Relaxed structures: TaW7

In TaW7, one Ta atom in 4 was replaced by Ti, Zr or Nb. All runs used one cell of 32 atoms, in which the atoms and the lattice relaxed.

Ti substituting for Ta in TaW7 (P-4m2), 1 in 4, relaxed in r2SCAN:
{"group": "I-4m2", "cell": {"a": 10.147, "c": 10.128}, "sites": [["Ta", "2a", 0, 0, 0], ["Ta", "4f", 0, 0.5, 0.5001], ["Ti", "2b", 0, 0, 0.5], ["W", "2c", 0, 0.5, 0.25], ["W", "2d", 0, 0.5, 0.75], ["W", "4e", 0, 0, 0.2528], ["W", "8i", 0, 0.2489, 0.6268], ["W", "8i", 0, 0.2498, 0.1276], ["W", "16j", 0.125, 0.2494, 0.3767], ["W", "16j", 0.1251, 0.2499, 0.8765]]}

Ti substituting for Ta in TaW7 (P-4m2), 1 in 4, relaxed in PBEsol:
{"group": "I-4m2", "cell": {"a": 10.105, "c": 10.079}, "sites": [["Ta", "2a", 0, 0, 0], ["Ta", "4f", 0, 0.5, 0.5001], ["Ti", "2b", 0, 0, 0.5], ["W", "2c", 0, 0.5, 0.25], ["W", "2d", 0, 0.5, 0.75], ["W", "4e", 0, 0, 0.2532], ["W", "8i", 0, 0.249, 0.6268], ["W", "8i", 0, 0.2498, 0.1276], ["W", "16j", 0.125, 0.2494, 0.3768], ["W", "16j", 0.1251, 0.2499, 0.8765]]}

Zr substituting for Ta in TaW7 (P-4m2), 1 in 4, relaxed in r2SCAN:
{"group": "I-4m2", "cell": {"a": 10.172, "c": 10.174}, "sites": [["Ta", "2a", 0, 0, 0], ["Ta", "4f", 0, 0.5, 0.0003], ["W", "2c", 0, 0.5, 0.25], ["W", "2d", 0, 0.5, 0.75], ["W", "4e", 0, 0, 0.2478], ["W", "8i", 0, 0.25, 0.1278], ["W", "8i", 0, 0.2521, 0.6284], ["W", "16j", 0.125, 0.2498, 0.8769], ["W", "16j", 0.1254, 0.2514, 0.3766], ["Zr", "2b", 0, 0, 0.5]]}

Zr substituting for Ta in TaW7 (P-4m2), 1 in 4, relaxed in PBEsol:
{"group": "I-4m2", "cell": {"a": 10.128, "c": 10.125}, "sites": [["Ta", "2a", 0, 0, 0], ["Ta", "4f", 0, 0.5, 0.0003], ["W", "2c", 0, 0.5, 0.25], ["W", "2d", 0, 0.5, 0.75], ["W", "4e", 0, 0, 0.2482], ["W", "8i", 0, 0.25, 0.1278], ["W", "8i", 0, 0.2521, 0.6284], ["W", "16j", 0.125, 0.2498, 0.8769], ["W", "16j", 0.1254, 0.2513, 0.3767], ["Zr", "2b", 0, 0, 0.5]]}

Nb substituting for Ta in TaW7 (P-4m2), 1 in 4, relaxed in r2SCAN:
{"group": "I-4m2", "cell": {"a": 10.158, "c": 10.15}, "sites": [["Nb", "2b", 0, 0, 0.5], ["Ta", "2a", 0, 0, 0], ["Ta", "4f", 0, 0.5, 0.5001], ["W", "2c", 0, 0.5, 0.25], ["W", "2d", 0, 0.5, 0.75], ["W", "4e", 0, 0, 0.2514], ["W", "8i", 0, 0.2498, 0.1275], ["W", "8i", 0, 0.2501, 0.6273], ["W", "16j", 0.125, 0.2499, 0.8764], ["W", "16j", 0.1252, 0.2505, 0.3764]]}

Nb substituting for Ta in TaW7 (P-4m2), 1 in 4, relaxed in PBEsol:
{"group": "I-4m2", "cell": {"a": 10.115, "c": 10.1}, "sites": [["Nb", "2b", 0, 0, 0.5], ["Ta", "2a", 0, 0, 0], ["Ta", "4f", 0, 0.5, 0.5001], ["W", "2c", 0, 0.5, 0.25], ["W", "2d", 0, 0.5, 0.75], ["W", "4e", 0, 0, 0.2514], ["W", "8i", 0, 0.2498, 0.1275], ["W", "8i", 0, 0.25, 0.6273], ["W", "16j", 0.1251, 0.2499, 0.8764], ["W", "16j", 0.1252, 0.2504, 0.3764]]}
